Relaxed structures: HfSi2

The crystal structure of HfSi2 was changed from Cmcm to fluorite or AlB2 type. The composition was held, and the atoms and the lattice relaxed within each structure's symmetry.

HfSi2 (Fm-3m), unstable to distortion according to a learned potential, relaxed in r2SCAN (VASP):
{"group": "Fm-3m", "cell": {"a": 6.235}, "sites": [["Hf", "4a", 0, 0, 0], ["Si", "8c", 0.25, 0.25, 0.25]]}

HfSi2 (P6/mmm), unstable to distortion according to a learned potential, relaxed in r2SCAN (VASP):
{"group": "P6/mmm", "cell": {"a": 4.016, "c": 3.461}, "sites": [["Hf", "1a", 0, 0, 0], ["Si", "2d", "1/3", "2/3", 0.5]]}
